Relaxed structures: Cd8Zn4Se5S3Te4

The amount of Au in Cd8Zn4Se5S3Te4 was varied, by putting it in place of one Cd atom (site 5 of 8) in cells of 48 and 24 atoms. In each cell the atoms and the lattice relaxed.

Au substituting for Cd (site 5 of 8) in Cd8Zn4Se5S3Te4 (P1), 6.25% Au, relaxed in PBEsol:
48
Lattice="7.7978 6.2851 -0.017 2.6745 -4.1889 -9.8538 -5.114 6.2749 -9.8312" pbc="T T T"
S -2.202 2.057 -16.927
Se 2.235 6.275 -16.467
Zn 3.474 8.39 -15.88
Zn 3.414 4.187 -15.727
Zn -0.272 2.054 -15.578
Zn -0.06 6.294 -15.529
Te -0.337 4.165 -14.067
Te -0.367 -0.003 -13.983
Se 3.77 8.416 -13.461
S 3.743 4.168 -13.429
Cd 5.061 2.137 -12.768
Cd -2.735 4.275 -12.678
Cd 4.979 6.227 -12.687
Cd 1.6 4.025 -12.098
Cd 1.562 8.537 -12.061
Cd 1.546 0.068 -11.967
Se 1.491 6.269 -10.752
Se 1.468 -2.116 -10.512
S 1.4 2.109 -10.489
S 1.434 10.492 -10.497
Te 5.462 2.037 -10
Te -2.225 4.517 -9.94
Te 5.395 6.354 -9.933
Te -2.17 8.038 -9.918
Cd 7.046 -0.134 -9.26
Cd -0.791 2.232 -9.251
Cd 7.012 4.22 -9.222
Au -0.138 6.282 -8.887
Cd 3.06 2.136 -8.575
Cd 3.145 10.499 -8.621
Cd 3.216 -2.157 -8.541
Cd 2.905 6.25 -8.529
Se 2.957 -0.009 -7.054
S 2.922 4.175 -7.073
Se 2.96 8.409 -7.033
Se -0.446 2.103 -6.625
Se 7.279 4.186 -6.61
Se -0.515 6.269 -6.456
Zn 0.8 4.175 -5.97
Zn 0.716 -0.02 -5.918
Zn 4.898 4.179 -5.766
Zn 5.058 8.402 -5.689
Te 4.738 2.114 -4.202
Te 4.817 6.272 -4.219
S 1.022 -0.017 -3.614
Se 1.075 4.159 -3.544
Cd 2.329 1.981 -2.815
Cd 6.727 6.219 -2.201

Au substituting for Cd (site 5 of 8) in Cd8Zn4Se5S3Te4 (P1), 12.5% Au, relaxed in PBEsol:
24
Lattice="-7.7791 2.0738 0.0415 0.0127 8.3429 0.0054 2.7055 4.1693 -9.8747" pbc="T T T"
Cd -0.712 10.416 -9.267
Au -0.609 6.231 -9.091
Cd -4.652 12.546 -8.561
Cd -4.626 8.285 -8.501
S -4.821 6.231 -7.04
Se -4.799 10.429 -7.009
Se -0.497 6.251 -6.569
Se -0.413 10.43 -6.642
Zn 0.813 4.187 -6.034
Zn 0.738 8.32 -5.917
Zn -2.856 6.227 -5.71
Zn -2.699 10.441 -5.67
Te -2.954 8.33 -4.181
Te -2.994 4.166 -4.136
Se -6.69 6.257 -3.565
S -6.727 10.404 -3.572
Cd -5.382 8.406 -2.866
Cd -5.443 4.079 -2.845
Cd -1.034 8.289 -2.175
Cd -1.075 4.253 -2.123
Se -1.233 2.08 -0.673
S -1.238 6.287 -0.642
Te -4.942 4.029 -0.093
Te -4.953 8.448 -0.105
